Relaxed structures: ZnGa2S4

In a sheet of ZnGa2S4, every S atom was replaced by O or Se. Each began in the structure of ZnGa2S4, and the atoms and the in-plane lattice relaxed within its symmetry.

A sheet of ZnGa2O4, relaxed in PBEsol:
7
Lattice="1.5453 -2.6765 0 1.5453 2.6765 0 0 0 20.3046" pbc="T T F"
O 0 0 6.606
Ga 1.545 0.892 7.271
O 1.545 0.892 9.057
Zn 0 0 10.152
O 1.545 -0.892 11.248
Ga 1.545 -0.892 13.034
O 0 0 13.698

A sheet of ZnGa2Se4, relaxed in PBEsol:
7
Lattice="1.9217 -3.3285 0 1.9217 3.3285 0 0 0 22.496" pbc="T T F"
Se 0 0 6.49
Ga 1.922 1.109 7.601
Se 1.922 1.109 9.932
Zn 0 0 11.248
Se 1.922 -1.109 12.564
Ga 1.922 -1.109 14.895
Se 0 0 16.006

A sheet of ZnGa2Se4, held on the lattice of ZnGa2S4, relaxed in PBEsol:
7
Lattice="1.8269 -3.1644 0 1.8269 3.1644 0 0 0 22.0034" pbc="T T F"
Se 0 0 6.106
Ga 1.827 1.055 7.303
Se 1.827 1.055 9.62
Zn 0 0 11.002
Se 1.827 -1.055 12.384
Ga 1.827 -1.055 14.7
Se 0 0 15.897
